Computed properties of LaGeNO2 (Imma)

The starting structure is that of LaTiNO2 (Imma), with Ti replaced by Ge.

We optimised the atoms and lattice with plane-wave HSE06 in our DFT code, keeping the symmetry. For comparison we relaxed it with r2SCAN (our DFT code) and the machine-learned potential MACE-MPA-0.

Computing times, on virtual CPUs of a shared AMD EPYC server
Method | k-points | One run
HSE06 (our DFT code) | 6×6×6 | 2 min on 2 CPUs
HSE06 (VASP) | 3×3×3 | not given
r2SCAN (our DFT code) | 6×6×6 | 36 s on 1 CPU
mBJ (VASP) | 6×6×6 | not given
TASK (VASP) | 6×6×6 | not given
DD-r2SCANH (VASP) | 4×4×4 | not given
MACE-MPA-0 | n/a | under 1 s on 1 CPU
One run is the wall time to compute the 10-atom cell from scratch, at fixed geometry with those k-points, plus any analysis of its bands, orbitals and charges, which differs between methods. One run of DD-r2SCANH (VASP) leaves out the run for its permittivity. Semilocal runs correct the energies, forces and stresses of HSE06 (VASP) for a coarse k-mesh, and a single run's time leaves them out.

The crystal is orthorhombic (Imma). Its primitive cell in extended XYZ format, in Å:
10
Lattice="-2.7351 3.7632 2.78 2.7351 -3.7632 2.78 2.7351 3.7632 -2.78" pbc="T T T"
N 2.735 1.882 0.329
N 0 1.882 2.451
O 1.368 -0.22 1.39
O -1.368 3.983 1.39
O 1.368 3.543 -1.39
O 1.368 3.983 1.39
Ge 0 0 2.78
Ge 2.735 0 0
La 2.735 1.882 2.763
La 0 1.882 0.017

At 0 K, PBEsol in our DFT code finds no imaginary vibration at the zone centre, though MACE-MPA-0 finds it unstable, with imaginary vibration in a supercell of 80 atoms (down to 46i cm⁻¹).

Property | HSE06 | r2SCAN | MACE-MPA-0
Band gap (eV) | 2.24 | 1.43 | n/a
Formation energy (eV/atom) | −1.853 | −2.003 | −1.907
Volume per atom (Å³) | 11.45 | 11.57 | 12.07
Bulk modulus (GPa) | n/a | n/a | 158
Harmonic-mean electron mass (m_e) | n/a | 0.643 | n/a
Shear modulus (GPa) | n/a | n/a | 77

In HSE06 the gap is direct; the valence edge is mainly N p. Local-orbital BLYP in the program SIESTA disagrees on the harmonic-mean electron mass, giving 0.986 m_e. PBEsol in our DFT code disagrees on the shear modulus, giving 97 GPa.